Computed properties of Fe6CoNi (P-6m2)

This crystal was derived from Mn3Co (P-6m2) by making a 1 + 1 superlattice of Co and Ni (0001) planes, then replacing Mn by Cu, then replacing Cu by Fe.

The geometry is from r2SCAN (VASP, 500 eV cutoff) under symmetry constraints. Single-point runs followed with PBEsol+SOC (VASP). Values from PBEsol (VASP) and the machine-learned potential MACE-MPA-0 follow a separate relaxation.

Computing times, on virtual CPUs of a shared Intel Xeon server
Method | k-points | One run
r2SCAN (VASP) | 17×17×2 | not given
PBEsol (VASP) | 17×17×2 | not given
PBEsol+SOC (VASP) | 17×17×2 | not given
SCAN (GPAW) | 17×17×2 | 75 min on 8 CPUs
MACE-MPA-0 | n/a | under 1 s on 1 CPU
One run is the wall time to compute the 8-atom cell from scratch, at fixed geometry with those k-points, plus any analysis of its bands, orbitals and charges, which differs between methods.

r2SCAN tends to overstate a metal's moments. Optical values are for the mean permittivity over polarisations, from direct transitions, broadened by 0.1 eV or more, and lack excitons, local fields and phonons. They have a k-mesh of their own (26×26×4), which can leave them a few per cent off. Free electrons have Gaussian fillings of 0.2 eV here, and an assumed damping of 0.1 eV. In tests on known metals, the reflectance of orange or red light was typically 5 points off, but up to 30 in coloured ones such as copper and gold. In tests on known crystals, the index and extinction at 193 nm were typically 0.1 off, and at times 0.6. The spins were started parallel, and another order may lie lower.

data_Fe6CoNi
_symmetry_space_group_name_H-M 'P-6m2'
_symmetry_Int_Tables_number 187
_cell_length_a 2.505
_cell_length_b 2.505
_cell_length_c 17.183
_cell_angle_alpha 90
_cell_angle_beta 90
_cell_angle_gamma 120
loop_
_atom_site_label
_atom_site_fract_x
_atom_site_fract_y
_atom_site_fract_z
Fe1 0 0 0.2471
Fe2 0.3333 0.6667 0.1201
Fe3 0.3333 0.6667 0.3746
Ni1 0 0 0
Co1 0 0 0.5

Property | r2SCAN | PBEsol | PBEsol+SOC | MACE-MPA-0
Formation energy (eV/atom) | 0.117 | 0.028 | n/a | 0.096
Spin moment per atom (μB) | 2.36 | 0.11 | 2.15 | n/a
Volume per atom (Å³) | 11.67 | 9.93 | n/a | 11.94
Reflectance at 589 nm (%) | 59.5 | 74.9 | n/a | n/a
Refractive index at 589 nm | 3.05 | 3.72 | n/a | n/a
Extinction coefficient at 193 nm | 1.66 | 2.39 | n/a | n/a

It has no band gap in r2SCAN, and the states at the Fermi level are mainly Fe d.

At 0 K, MACE-MPA-0 finds it unstable against strain. In r2SCAN it is unstable against its elements.